Y2Hf2Ru3Ir (I4mm)

This crystal was derived from YHfIr2 (P4/mmm) by replacing 75% of the Ir by Ru in an ordered pattern.

Structure relaxed by r2SCAN in our DFT code. Relaxed separately: the hybrid HSEsol (our DFT code), PBEsol (our DFT code) and the machine-learned potential MACE-MPA-0.

Computing times, on virtual CPUs of a shared AMD EPYC server
Method | k-points | One run
r2SCAN (our DFT code) | 9×9×9 | 2.8 min on 1 CPU
PBEsol (our DFT code) | 9×9×9 | 1.7 min on 1 CPU
OFR2 (VASP) | 9×9×9 | not given
HSEsol (our DFT code) | 7×7×7 | 75 s on 8 CPUs
MACE-MPA-0 | n/a | under 1 s on 1 CPU
One run is the wall time to compute the 8-atom cell from scratch, at fixed geometry with those k-points, plus any analysis of its bands, orbitals and charges, which differs between methods.

HSEsol tends to make a metal's bands too wide and its moments too large, so a GGA is often nearer to measurement. HSEsol is HSE06's screened hybrid on PBEsol in place of PBE. The density of states is a broadened average over interpolated bands, and can be 20% or more from the value at the Fermi level itself.

The crystal is tetragonal (I4mm). Its primitive cell in POSCAR format:
Y2Hf2Ru3Ir
1.0
-3.2927 3.2927 0
-3.2927 -3.2927 0
3.2927 0 6.7342
Y Hf Ru Ir
2 2 3 1
Direct
0.0007 0.0007 0.0015
0.5007 0.5007 0.0015
0.2486 0.2486 0.4971
0.7486 0.7486 0.4971
0.1363 0.6363 0.2727
0.6357 0.1357 0.2713
0.3649 0.8649 0.7297
0.8645 0.3645 0.7291

At 0 K, r2SCAN finds no imaginary vibration at the zone centre. Its r2SCAN energy of mixing from YHfIr2 and YHfRu2 in the P4/mmm structure is −36 meV/atom.

Property | r2SCAN | HSEsol | PBEsol | MACE-MPA-0
Formation energy (eV/atom) | −0.733 | n/a | −0.629 | −0.670
Volume per atom (Å³) | 18.25 | 17.71 | 17.82 | 18.54
Bulk modulus (GPa) | n/a | n/a | 168 | 159
Density of states within 0.4 eV of E_F (states/eV per atom) | 0.28 | 0.21 | 0.32 | n/a
Shear modulus (GPa) | n/a | n/a | 76 | 70
Debye temperature from elasticity (K) | n/a | n/a | 321 | 310

It has no band gap in r2SCAN. It has none in HSEsol either.